Hf2SnPbO8 (C2)

Hf2SnPbO8 was derived from ZrSnO4 (C2/c) by replacing Zr by Hf, then replacing 50% of the Sn by Pb in an ordered pattern.

The geometry is from r2SCAN (our DFT code, 500 eV cutoff) under symmetry constraints. Single-point runs followed with the hybrid HSE06 (our DFT code). Values from PBEsol (our DFT code) follow a separate relaxation.

Computing times, on virtual CPUs of a shared AMD EPYC server
Method | k-points | One run
r2SCAN (our DFT code) | 6×6×7 | 2.2 min on 1 CPU
PBEsol (our DFT code) | 6×6×7 | 93 s on 1 CPU
revTPSS (VASP) | 6×6×7 | not given
B3PW91 (VASP) | 3×3×4 | not given
HSE06 (our DFT code) | 3×3×4 | 87 s on 1 CPU
One run is the wall time to compute the 12-atom cell from scratch, at fixed geometry with those k-points, plus any analysis of its bands, orbitals and charges, which differs between methods.

Spin-orbit coupling is left out of the properties listed below, though the crystal holds Pb. A static permittivity above about 25 can be sensitive to the pseudopotential for Hf. Programs then differ by 10 to 40%, and two that agree can share an error.

The crystal is monoclinic (C2). Its primitive cell in POSCAR format:
Hf2SnPbO8
1.0
-2.3596 5.3126 2.6114
-2.3596 -5.3126 2.6114
5.1222 0 -0.0896
O Hf Pb Sn
8 2 1 1
Direct
0.9092 0.4766 0.6853
0.0893 0.5232 0.35
0.5234 0.0908 0.8147
0.4768 0.9107 0.15
0.2078 0.2635 0.7428
0.8021 0.7355 0.2521
0.7365 0.7922 0.7572
0.2645 0.1979 0.2479
0.8696 0.1304 0.25
0.1322 0.8678 0.75
0.3854 0.6146 0.25
0.6032 0.3968 0.75

Property | r2SCAN | HSE06 | PBEsol
Band gap (eV) | 2.48 | 3.51 | 1.92
Formation energy (eV/atom) | −2.538 | n/a | −2.377
Volume per atom (Å³) | 11.66 | n/a | 11.60
Mean static permittivity | 36.8 | n/a | 45.5
Bulk modulus (GPa) | n/a | n/a | 190
Harmonic-mean electron mass (m_e) | 0.468 | n/a | 0.398

In r2SCAN the valence edge is mainly O p; the conduction edge is mainly O p and Pb s.

At 0 K, r2SCAN finds no imaginary vibration at the zone centre. The machine-learned potential MACE-MPA-0 relaxes the crystal into a higher symmetry, or very nearly so. Its r2SCAN energy of mixing from HfSnO4 and HfPbO4 in the C2/c structure is +8 meV/atom.